Relaxed structures: IrPd3

Films of IrPd3 with (010) faces were cut to different thicknesses. Each has the bulk's composition, and bare surfaces. The in-plane lattice was held at the bulk's, and all atoms relaxed.

The (010) surface of IrPd3 (P21/m), 3.9 Å film, relaxed in PBEsol (Quantum ESPRESSO):
8
Lattice="6.094 -0.0013 0 -2.4483 4.896 0 0 0 14.9304" pbc="T T F"
Pd 2.77 2.219 6.446
Pd 0.368 0.878 6.491
Pd 1.389 4.522 6.462
Ir -0.908 3.382 6.768
Ir 4.554 1.513 8.163
Pd 3.278 4.017 8.439
Pd 2.257 0.373 8.468
Pd 0.876 2.675 8.485

The (010) surface of IrPd3 (P21/m), 5.8 Å film, relaxed in PBEsol (Quantum ESPRESSO):
12
Lattice="6.094 -0.0013 0 -2.4483 4.896 0 0 0 16.8609" pbc="T T F"
Pd 0.267 0.907 6.467
Pd 2.816 2.171 6.505
Pd 1.439 4.57 6.489
Ir -0.915 3.325 6.693
Pd 2.153 0.308 8.43
Ir 4.571 1.558 8.43
Pd 0.949 2.7 8.43
Pd 3.296 4.035 8.43
Ir -0.915 3.325 10.168
Pd 0.267 0.907 10.393
Pd 2.816 2.171 10.356
Pd 1.439 4.57 10.371

The (010) surface of IrPd3 (P21/m), 7.7 Å film, relaxed in PBEsol (Quantum ESPRESSO):
16
Lattice="6.094 -0.0013 0 -2.4483 4.896 0 0 0 18.7913" pbc="T T F"
Pd 0.279 0.915 6.485
Pd 2.802 2.179 6.487
Pd 1.442 4.57 6.477
Ir -0.918 3.351 6.695
Pd 2.163 0.314 8.425
Ir 4.579 1.58 8.396
Pd 0.91 2.733 8.447
Pd 3.318 4.02 8.427
Pd 2.736 2.161 10.345
Pd 0.328 0.874 10.364
Ir -0.933 3.315 10.395
Pd 1.482 4.581 10.366
Ir 4.564 1.544 12.096
Pd 2.204 0.325 12.314
Pd 0.843 2.715 12.304
Pd 3.366 3.98 12.307
